Crystal record: Nb4GaC2As (P-6m2)

Nb4GaC2As was built from Nb4ZnC2P (P-6m2) by replacing P by As, then replacing Zn by Ga.

VASP relaxed the cell in r2SCAN, with PBE PAW potentials (C, Ga_d, As, Nb_sv), a 520 eV cutoff, Gaussian smearing of 0.1 eV. That geometry also served for RPA@r2SCAN (VASP). A copy was also relaxed with PBEsol (VASP).

Computing times, on virtual CPUs of a shared AMD EPYC server
Method | k-points | One run
r2SCAN (VASP) | 14×14×3 | 4.9 min on 2 CPUs
PBEsol (VASP) | 14×14×3 | 2.4 min on 1 CPU
RPA@r2SCAN (VASP) | n/a | 81 min on 16 CPUs
One run is the wall time to compute the 8-atom cell from scratch, at fixed geometry with those k-points, plus any analysis of its bands, orbitals and charges, which differs between methods. The RPA's time for a cell covers about twenty starts of its program, on the primitive cell and several k-meshes, which count as one run.

The formation energy's elemental references include diamond-cubic C. The RPA's numerical error is about 5 meV per atom in a crystal with a clear gap and 15 in one without, or at times three times that, so it doesn't resolve smaller differences. The density of states is a broadened average over interpolated bands, and can be 20% or more from the value at the Fermi level itself.

{"space_group": "P-6m2 (No. 187)", "abc_angstrom": [3.256, 3.256, 12.577], "angles": [90, 90, 120], "sites": [["C", "2h", 0.3333, 0.6667, 0.2567], ["As", "1b", 0, 0, 0.5], ["Ga", "1e", 0.6667, 0.3333, 0], ["Nb", "2i", 0.6667, 0.3333, 0.3514], ["Nb", "2g", 0, 0, 0.1667]]}

Formation energy (eV/atom): r2SCAN gives −0.703, PBEsol gives −0.677, RPA@r2SCAN gives −0.676
Volume per atom (Å³): r2SCAN gives 14.43, PBEsol gives 14.11
Density of states at E_F (states/eV per atom): r2SCAN gives 0.33, PBEsol gives 0.35

It has no band gap in r2SCAN, and the states at the Fermi level are mainly Nb d.

At 0 K, the machine-learned potential PET-OMAD-S finds no imaginary vibration in a supercell of 32 atoms.